Relaxed structures: RbPdF6

In RbPdF6, every Pd atom was replaced by Ni or Pt. Each began in the structure of RbPdF6, and the atoms and the lattice relaxed within its symmetry.

RbPdF6 (R-3m), relaxed in PBEsol (Quantum ESPRESSO):
{"group": "R-3m", "cell": {"a": 7.692, "c": 7.538}, "sites": [["F", "18h", 0.1043, 0.5522, 0.3146], ["Pd", "3b", 0, 0, 0.5], ["Rb", "3a", 0, 0, 0]]}

RbPdF6 (R-3m), relaxed in optPBE-vdW (VASP):
{"group": "R-3m", "cell": {"a": 7.717, "c": 7.544}, "sites": [["F", "18h", 0.1023, 0.5512, 0.3162], ["Pd", "3b", 0, 0, 0.5], ["Rb", "3a", 0, 0, 0]]}

RbPdF6 (R-3m), relaxed in LDA (SIESTA):
{"group": "R-3m", "cell": {"a": 7.285, "c": 7.064}, "sites": [["F", "18h", 0.0946, 0.5473, 0.324], ["Pd", "3b", 0, 0, 0.5], ["Rb", "3a", 0, 0, 0]]}

RbNiF6 (R-3m), spin-polarized, relaxed in PBEsol (Quantum ESPRESSO):
{"group": "R-3m", "cell": {"a": 7.486, "c": 7.382}, "sites": [["F", "18h", 0.1102, 0.2204, 0.6399], ["Ni", "3b", 0, 0, 0.5], ["Rb", "3a", 0, 0, 0]]}

RbNiF6 (R-3m), spin-polarized, relaxed in optPBE-vdW (VASP):
{"group": "R-3m", "cell": {"a": 7.512, "c": 7.429}, "sites": [["F", "18h", 0.1097, 0.5549, 0.3084], ["Ni", "3b", 0, 0, 0.5], ["Rb", "3a", 0, 0, 0]]}

RbNiF6 (R-3m), spin-polarized, relaxed in LDA (SIESTA):
{"group": "R-3m", "cell": {"a": 7.096, "c": 6.922}, "sites": [["F", "18h", 0.1028, 0.5514, 0.3154], ["Ni", "3b", 0, 0, 0.5], ["Rb", "3a", 0, 0, 0]]}

RbPtF6 (R-3m), relaxed in PBEsol (Quantum ESPRESSO):
{"group": "R-3m", "cell": {"a": 7.745, "c": 7.598}, "sites": [["F", "18h", 0.1047, 0.5523, 0.3148], ["Pt", "3b", 0, 0, 0.5], ["Rb", "3a", 0, 0, 0]]}

RbPtF6 (R-3m), relaxed in optPBE-vdW (VASP):
{"group": "R-3m", "cell": {"a": 7.768, "c": 7.597}, "sites": [["F", "18h", 0.1017, 0.5508, 0.3173], ["Pt", "3b", 0, 0, 0.5], ["Rb", "3a", 0, 0, 0]]}

RbPtF6 (R-3m), relaxed in LDA (SIESTA):
{"group": "R-3m", "cell": {"a": 7.314, "c": 7.093}, "sites": [["F", "18h", 0.094, 0.547, 0.3256], ["Pt", "3b", 0, 0, 0.5], ["Rb", "3a", 0, 0, 0]]}

RbNiF6 (R-3m), held on the lattice of RbPdF6, spin-polarized, relaxed in r2SCAN (VASP):
{"group": "R-3m", "cell": {"a": 7.62, "c": 7.451}, "sites": [["F", "18h", 0.1086, 0.2172, 0.6387], ["Ni", "3b", 0, 0, 0.5], ["Rb", "3a", 0, 0, 0]]}

RbNiF6 (R-3m), held on the lattice of RbPdF6, spin-polarized, relaxed in PBEsol (Quantum ESPRESSO):
{"group": "R-3m", "cell": {"a": 7.692, "c": 7.538}, "sites": [["F", "18h", 0.1074, 0.2147, 0.6372], ["Ni", "3b", 0, 0, 0.5], ["Rb", "3a", 0, 0, 0]]}

RbNiF6 (R-3m), held on the lattice of RbPdF6, spin-polarized, relaxed in optPBE-vdW (VASP):
{"group": "R-3m", "cell": {"a": 7.717, "c": 7.542}, "sites": [["F", "18h", 0.1092, 0.2184, 0.6396], ["Ni", "3b", 0, 0, 0.5], ["Rb", "3a", 0, 0, 0]]}

RbNiF6 (R-3m), held on the lattice of RbPdF6, spin-polarized, relaxed in LDA (SIESTA):
{"group": "R-3m", "cell": {"a": 7.285, "c": 7.06}, "sites": [["F", "18h", 0.108, 0.554, 0.3125], ["Ni", "3b", 0, 0, 0.5], ["Rb", "3a", 0, 0, 0]]}
